Relaxed structures: NaAgIn2S4

Hydrostatic pressure was applied to NaAgIn2S4. The atoms and the lattice relaxed at each pressure.

NaAgIn2S4 (C2/m), at 1 GPa, relaxed in PBEsol (GPAW):
{"group": "C2/m", "cell": {"a": 14.521, "b": 3.744, "c": 6.433, "beta": 115.05}, "sites": [["Ag", "2a", 0, 0, 0], ["In", "4i", 0.2476, 0.5, 0.7477], ["Na", "2d", 0, 0.5, 0.5], ["S", "4i", 0.1348, 0, 0.8123], ["S", "4i", 0.1371, 0.5, 0.2997]]}

NaAgIn2S4 (C2/m), at 2 GPa, relaxed in PBEsol (GPAW):
{"group": "C2/m", "cell": {"a": 14.477, "b": 3.725, "c": 6.407, "beta": 115.34}, "sites": [["Ag", "2a", 0, 0, 0], ["In", "4i", 0.2476, 0.5, 0.7476], ["Na", "2d", 0, 0.5, 0.5], ["S", "4i", 0.1344, 0, 0.8106], ["S", "4i", 0.1362, 0.5, 0.2982]]}

NaAgIn2S4 (C2/m), at 3 GPa, relaxed in PBEsol (GPAW):
{"group": "C2/m", "cell": {"a": 14.429, "b": 3.709, "c": 6.382, "beta": 115.52}, "sites": [["Ag", "2a", 0, 0, 0], ["In", "4i", 0.2476, 0.5, 0.7475], ["Na", "2d", 0, 0.5, 0.5], ["S", "4i", 0.134, 0, 0.8093], ["S", "4i", 0.1355, 0.5, 0.2971]]}
